Relaxed structures: ZrNi2Ga

In ZrNi2Ga, every Ga atom was replaced by Al, In or Sn. Each began in the structure of ZrNi2Ga, and the atoms and the lattice relaxed within its symmetry.

ZrNi2Ga (Fm-3m), relaxed in PBEsol (VASP):
{"group": "Fm-3m", "cell": {"a": 6.033}, "sites": [["Ga", "4a", 0, 0, 0], ["Ni", "8c", 0.25, 0.25, 0.25], ["Zr", "4b", 0, 0, 0.5]]}

ZrNi2Ga (Fm-3m), relaxed in LDA (ABINIT):
{"group": "Fm-3m", "cell": {"a": 5.973}, "sites": [["Ga", "4a", 0, 0, 0], ["Ni", "8c", 0.25, 0.25, 0.25], ["Zr", "4b", 0, 0, 0.5]]}

ZrNi2Ga (Fm-3m), relaxed in SCAN (VASP):
{"group": "Fm-3m", "cell": {"a": 6.038}, "sites": [["Ga", "4a", 0, 0, 0], ["Ni", "8c", 0.25, 0.25, 0.25], ["Zr", "4b", 0, 0, 0.5]]}

ZrNi2Al (Fm-3m), relaxed in PBEsol (VASP):
{"group": "Fm-3m", "cell": {"a": 6.057}, "sites": [["Al", "4a", 0, 0, 0], ["Ni", "8c", 0.25, 0.25, 0.25], ["Zr", "4b", 0, 0, 0.5]]}

ZrNi2Al (Fm-3m), relaxed in LDA (ABINIT):
{"group": "Fm-3m", "cell": {"a": 5.998}, "sites": [["Al", "4a", 0, 0, 0], ["Ni", "8c", 0.25, 0.25, 0.25], ["Zr", "4b", 0, 0, 0.5]]}

ZrNi2Al (Fm-3m), relaxed in SCAN (VASP):
{"group": "Fm-3m", "cell": {"a": 6.06}, "sites": [["Al", "4a", 0, 0, 0], ["Ni", "8c", 0.25, 0.25, 0.25], ["Zr", "4b", 0, 0, 0.5]]}

ZrNi2In (Fm-3m), relaxed in PBEsol (VASP):
{"group": "Fm-3m", "cell": {"a": 6.231}, "sites": [["In", "4a", 0, 0, 0], ["Ni", "8c", 0.25, 0.25, 0.25], ["Zr", "4b", 0, 0, 0.5]]}

ZrNi2In (Fm-3m), relaxed in LDA (ABINIT):
{"group": "Fm-3m", "cell": {"a": 6.168}, "sites": [["In", "4a", 0, 0, 0], ["Ni", "8c", 0.25, 0.25, 0.25], ["Zr", "4b", 0, 0, 0.5]]}

ZrNi2In (Fm-3m), relaxed in SCAN (VASP):
{"group": "Fm-3m", "cell": {"a": 6.24}, "sites": [["In", "4a", 0, 0, 0], ["Ni", "8c", 0.25, 0.25, 0.25], ["Zr", "4b", 0, 0, 0.5]]}

ZrNi2Sn (Fm-3m), relaxed in PBEsol (VASP):
{"group": "Fm-3m", "cell": {"a": 6.229}, "sites": [["Ni", "8c", 0.25, 0.25, 0.25], ["Sn", "4a", 0, 0, 0], ["Zr", "4b", 0, 0, 0.5]]}

ZrNi2Sn (Fm-3m), relaxed in LDA (ABINIT):
{"group": "Fm-3m", "cell": {"a": 6.172}, "sites": [["Ni", "8c", 0.25, 0.25, 0.25], ["Sn", "4a", 0, 0, 0], ["Zr", "4b", 0, 0, 0.5]]}

ZrNi2Sn (Fm-3m), relaxed in SCAN (VASP):
{"group": "Fm-3m", "cell": {"a": 6.236}, "sites": [["Ni", "8c", 0.25, 0.25, 0.25], ["Sn", "4a", 0, 0, 0], ["Zr", "4b", 0, 0, 0.5]]}

ZrNi2Al (Fm-3m), held on the lattice of ZrNi2Ga, spin-polarized, relaxed in PBEsol (VASP):
{"group": "Fm-3m", "cell": {"a": 6.033}, "sites": [["Al", "4a", 0, 0, 0], ["Ni", "8c", 0.25, 0.25, 0.25], ["Zr", "4b", 0, 0, 0.5]]}

ZrNi2Al (Fm-3m), held on the lattice of ZrNi2Ga, spin-polarized, relaxed in LDA (ABINIT):
{"group": "Fm-3m", "cell": {"a": 5.973}, "sites": [["Al", "4a", 0, 0, 0], ["Ni", "8c", 0.25, 0.25, 0.25], ["Zr", "4b", 0, 0, 0.5]]}

ZrNi2Al (Fm-3m), held on the lattice of ZrNi2Ga, spin-polarized, relaxed in SCAN (VASP):
{"group": "Fm-3m", "cell": {"a": 6.038}, "sites": [["Al", "4a", 0, 0, 0], ["Ni", "8c", 0.25, 0.25, 0.25], ["Zr", "4b", 0, 0, 0.5]]}
